Relaxed structures: ZrTi3Si8

One point defect at a time was put into ZrTi3Si8: Ti-on-Si antisite (next to 4 Si, 2 Ti and 2 Zr); Ti vacancy (site 2 of 2). The perfect cell has 36 atoms. Its lattice was held, and the atoms relaxed.

A neutral Ti-on-Si antisite (next to 4 Si, 2 Ti and 2 Zr) in ZrTi3Si8 (Amm2), 36-atom cell, relaxed in r2SCAN:
36
Lattice="-7.1773 3.5739 0 0 -5.3609 -6.9463 0 -5.3609 6.9463" pbc="T T T"
Si -3.539 -3.548 -6.119
Ti -1.807 -5.338 -5.518
Ti -5.363 -1.779 -5.524
Si -7.168 -1.8 -3.582
Si -3.549 -5.36 -3.465
Si -5.315 -3.563 -3.495
Si -1.811 -3.565 -3.532
Si -3.589 -1.787 -3.483
Ti -3.589 -7.148 -1.442
Ti -3.571 -3.562 -1.433
Zr 0 -3.574 -1.449
Zr -7.173 -3.524 -1.429
Ti -3.606 -0.012 -1.433
Si -1.837 -8.935 -0.844
Si -5.341 -5.361 -0.844
Si -1.844 -5.344 -0.682
Si -5.328 -1.769 -0.677
Si -1.849 -1.805 -0.677
Si -5.333 1.77 -0.682
Si 0 -8.935 0.789
Si -3.638 -5.387 0.827
Si -3.589 -1.787 0.906
Si -0.002 -1.847 0.914
Si -7.175 -1.727 0.914
Ti -1.815 -7.155 1.423
Ti -5.371 -3.597 1.429
Ti -1.923 -3.588 1.405
Ti -5.255 0.015 1.405
Ti 0 -3.574 3.214
Si -0.01 -7.135 3.365
Si -5.366 -5.37 3.414
Si -1.862 -5.372 3.451
Si -3.628 -3.575 3.481
Si -5.329 -1.787 3.454
Si -1.848 -1.787 3.454
Zr -0.004 -5.411 5.517

A neutral Ti-on-Si antisite (next to 4 Si, 2 Ti and 2 Zr) in ZrTi3Si8 (Amm2), 36-atom cell, relaxed in PBEsol:
36
Lattice="-7.1584 3.5624 0 0 -5.3437 -6.8417 0 -5.3437 6.8417" pbc="T T T"
Si -3.534 -3.538 -6.005
Ti -5.347 -1.773 -5.454
Ti -1.803 -5.321 -5.448
Si -1.806 -3.554 -3.475
Si -7.15 -1.791 -3.529
Si -3.541 -5.342 -3.41
Si -5.307 -3.553 -3.443
Si -3.579 -1.781 -3.431
Ti -3.579 -7.125 -1.41
Zr 0 -3.562 -1.414
Zr -7.155 -3.51 -1.396
Ti -3.564 -3.55 -1.402
Ti -3.595 -0.013 -1.402
Si -1.832 -8.906 -0.867
Si -5.326 -5.343 -0.867
Si -1.842 -5.325 -0.704
Si -5.31 -1.763 -0.697
Si -1.848 -1.8 -0.697
Si -5.316 1.763 -0.704
Si 0 -8.906 0.803
Si -3.625 -5.368 0.837
Si -3.579 -1.781 0.92
Si -0.003 -1.836 0.926
Si -7.156 -1.726 0.926
Ti -1.811 -7.133 1.388
Ti -5.355 -3.585 1.393
Ti -1.909 -3.576 1.38
Ti -5.25 0.014 1.38
Ti 0 -3.562 3.201
Si -0.008 -7.115 3.313
Si -5.352 -5.352 3.367
Si -1.851 -5.353 3.399
Si -3.618 -3.564 3.432
Si -5.321 -1.78 3.402
Si -1.838 -1.783 3.402
Zr -0.004 -5.396 5.446

A neutral Ti vacancy (site 2 of 2) in ZrTi3Si8 (Amm2), 36-atom cell, relaxed in r2SCAN:
35
Lattice="-7.1773 3.5739 0 0 -5.3609 -6.9463 0 -5.3609 6.9463" pbc="T T T"
Si -3.587 -3.579 -6.11
Ti -1.799 -5.364 -5.523
Ti -5.375 -1.77 -5.491
Si -0.026 -5.356 -3.574
Si -3.589 -5.361 -3.496
Si -5.356 -3.576 -3.529
Si -1.831 -3.573 -3.535
Si -3.595 -1.768 -3.428
Ti -3.594 -7.159 -1.45
Zr 0 -7.148 -1.415
Ti -3.583 -3.562 -1.45
Zr -0.038 -3.571 -1.428
Si -1.918 -9.036 -0.813
Si -5.26 -1.685 -0.813
Si -1.923 -1.671 -0.796
Si -5.254 1.671 -0.796
Si -5.314 -5.351 -0.69
Si -1.864 -5.371 -0.69
Si -0.033 -8.923 0.813
Si -7.145 -1.799 0.813
Si -3.59 -1.782 0.836
Si 0 -1.787 0.763
Si -3.589 -5.361 0.917
Ti -5.379 0.003 1.423
Ti -1.823 -7.131 1.454
Ti -5.355 -3.591 1.454
Ti -1.802 -3.59 1.456
Si 0 -7.148 3.373
Si -5.346 -1.788 3.411
Si -1.821 -1.785 3.417
Si -7.151 -0.005 3.372
Si -5.34 -5.358 3.502
Si -1.837 -5.364 3.502
Si -3.582 -3.593 3.518
Zr -7.139 -1.79 5.519

A neutral Ti vacancy (site 2 of 2) in ZrTi3Si8 (Amm2), 36-atom cell, relaxed in PBEsol:
35
Lattice="-7.1584 3.5624 0 0 -5.3437 -6.8417 0 -5.3437 6.8417" pbc="T T T"
Si -3.578 -3.567 -5.993
Ti -1.797 -5.346 -5.448
Ti -5.358 -1.765 -5.415
Si -0.026 -5.34 -3.517
Si -5.343 -3.564 -3.47
Si -1.829 -3.562 -3.479
Si -3.579 -5.344 -3.438
Si -3.586 -1.762 -3.369
Si -5.328 0.003 -3.381
Ti -3.586 -7.135 -1.416
Zr 0 -7.125 -1.38
Ti -3.573 -3.552 -1.416
Zr -0.043 -3.557 -1.394
Si -1.921 -9.018 -0.84
Si -5.237 -1.67 -0.84
Si -1.933 -1.652 -0.828
Si -5.225 1.652 -0.828
Si -1.861 -5.354 -0.71
Si -5.297 -5.333 -0.71
Si -0.032 -8.896 0.825
Si -7.126 -1.791 0.825
Si -3.58 -1.777 0.849
Si 0 -1.781 0.771
Si -3.579 -5.344 0.923
Ti -1.82 -7.109 1.423
Ti -5.339 -3.579 1.423
Ti -1.8 -3.578 1.427
Ti -5.362 0.003 1.393
Si 0 -7.125 3.325
Si -7.132 -0.004 3.324
Si -5.33 -1.781 3.363
Si -1.816 -1.779 3.372
Si -1.831 -5.347 3.461
Si -3.573 -3.582 3.473
Zr -7.115 -1.786 5.448
